Relaxed structures: YGaN2

One point defect at a time was put into YGaN2: Ga vacancy; Y vacancy; Y interstitial. The perfect cell has 32 atoms. Its lattice was held, and the atoms relaxed.

A neutral Ga vacancy in YGaN2 (P-4m2), 32-atom cell, spin-polarized, relaxed in PBEsol (VASP):
{"group": "I-42m", "cell": {"a": 9.777, "c": 9.666}, "sites": [["Ga", "2b", 0, 0, 0.5], ["Ga", "4c", 0, 0.5, 0], ["Ga", "8i", 0.234, 0.234, 0.5014], ["N", "8i", 0.1152, 0.1152, 0.3885], ["N", "8i", 0.1664, 0.1664, 0.8692], ["N", "16j", 0.1173, 0.3711, 0.6059], ["Y", "16j", 0.0034, 0.2514, 0.2444]]}

A neutral Y vacancy in YGaN2 (P-4m2), 32-atom cell, spin-polarized, relaxed in PBEsol (VASP):
{"group": "I-42m", "cell": {"a": 9.777, "c": 9.666}, "sites": [["Ga", "16j", 0.0056, 0.2504, 0.7653], ["N", "8i", 0.1207, 0.1207, 0.3238], ["N", "8i", 0.1382, 0.1382, 0.877], ["N", "16j", 0.1198, 0.3708, 0.6431], ["Y", "2a", 0, 0, 0], ["Y", "4c", 0, 0.5, 0], ["Y", "8i", 0.227, 0.227, 0.5031]]}

A neutral Y interstitial in YGaN2 (P-4m2), 32-atom cell, spin-polarized, relaxed in PBEsol (VASP):
33
Lattice="6.9131 0 4.8329 0 6.9131 4.8329 0 -6.9131 4.8329" pbc="T T T"
N 0.294 0.895 1.591
Y 1.603 -1.786 2.727
Y 1.849 1.581 3.044
N 1.581 3.669 3.695
N 5.358 -0.006 3.96
N 1.584 -0.15 4.434
Y 1.407 -4.864 4.833
Ga 3.566 -0.11 4.833
Ga 0.12 6.494 4.922
N 3.606 1.873 5.232
N 3.462 -1.902 5.706
N 3.347 -5.117 6.015
N 0.045 4.928 6.009
Y 1.876 1.608 6.622
Y 1.54 -1.677 6.916
Y 5.242 1.854 6.938
Y 5.115 -1.415 7.082
Y 4.871 5.255 7.417
Y 5.133 -4.996 7.583
N 2.561 3.163 8.075
N 4.795 -2.968 8.504
N 1.66 0.109 8.483
N 4.948 0.287 8.546
N 5.441 3.412 8.49
Ga 3.206 -3.036 9.581
Ga 3.876 3.337 9.576
Ga 6.316 -2.86 9.666
Ga 3.421 0.036 9.666
Ga 6.911 3.459 9.666
Ga 6.493 0.25 9.751
N 3.169 -1.492 10.786
N 6.425 -1.339 10.828
N 6.7 1.875 10.804
